Relaxed structures: TaAl12

Films of TaAl12 with (001) faces were cut to different thicknesses. Each has the bulk's composition, and bare surfaces. The in-plane lattice was held at the bulk's, and all atoms relaxed.

The (001) surface of TaAl12 (Im-3), 3.8 Å film, relaxed in PBE (GPAW):
13
Lattice="7.6689 0 0 0 7.6689 0 0 0 15.9074" pbc="T T F"
Al 0 1.351 6.58
Al 1.413 3.834 6.588
Al 6.256 3.834 6.588
Al 0 6.318 6.58
Al 2.439 1.493 7.954
Al 5.23 1.493 7.954
Ta 3.834 3.834 7.954
Al 2.439 6.176 7.954
Al 5.23 6.176 7.954
Al 0 1.351 9.327
Al 1.413 3.834 9.319
Al 6.256 3.834 9.319
Al 0 6.318 9.327

The (001) surface of TaAl12 (Im-3), 7.7 Å film, relaxed in PBE (GPAW):
26
Lattice="7.6689 0 0 0 7.6689 0 0 0 19.7419" pbc="T T F"
Al 1.392 3.834 6.653
Al 6.277 3.834 6.653
Al 0 1.333 6.757
Al 0 6.336 6.757
Ta 3.834 3.834 7.88
Al 2.432 1.462 7.951
Al 5.237 1.462 7.951
Al 2.432 6.207 7.951
Al 5.237 6.207 7.951
Al 1.467 3.834 9.422
Al 6.202 3.834 9.422
Al 0 1.419 9.49
Al 0 6.25 9.49
Al 2.367 0 10.32
Al 5.302 0 10.32
Al 3.834 2.415 10.252
Al 3.834 5.254 10.252
Al 1.402 2.373 11.791
Al 6.266 2.373 11.791
Al 1.402 5.296 11.791
Al 6.266 5.296 11.791
Ta 0 0 11.862
Al 3.834 2.502 12.985
Al 3.834 5.167 12.985
Al 2.442 0 13.089
Al 5.227 0 13.089

The (001) surface of TaAl12 (Im-3), 11.5 Å film, relaxed in PBE (GPAW):
39
Lattice="7.6689 0 0 0 7.6689 0 0 0 23.5764" pbc="T T F"
Al 0 1.321 6.734
Al 1.369 3.834 6.706
Al 6.3 3.834 6.706
Al 0 6.348 6.734
Al 2.44 1.468 7.949
Al 5.229 1.468 7.949
Ta 3.834 3.834 7.887
Al 2.44 6.201 7.949
Al 5.229 6.201 7.949
Al 0 1.445 9.461
Al 1.493 3.834 9.457
Al 6.176 3.834 9.457
Al 0 6.224 9.461
Al 2.396 0 10.344
Al 5.273 0 10.344
Al 3.834 2.401 10.308
Al 3.834 5.268 10.308
Ta 0 0 11.788
Al 1.441 2.371 11.788
Al 6.228 2.371 11.788
Al 1.441 5.298 11.788
Al 6.228 5.298 11.788
Al 2.396 0 13.232
Al 5.273 0 13.232
Al 3.834 2.401 13.268
Al 3.834 5.268 13.268
Al 0 1.445 14.116
Al 1.493 3.834 14.119
Al 6.176 3.834 14.119
Al 0 6.224 14.116
Al 2.44 1.468 15.628
Al 5.229 1.468 15.628
Al 2.44 6.201 15.628
Al 5.229 6.201 15.628
Ta 3.834 3.834 15.69
Al 0 1.321 16.842
Al 0 6.348 16.842
Al 1.369 3.834 16.87
Al 6.3 3.834 16.87
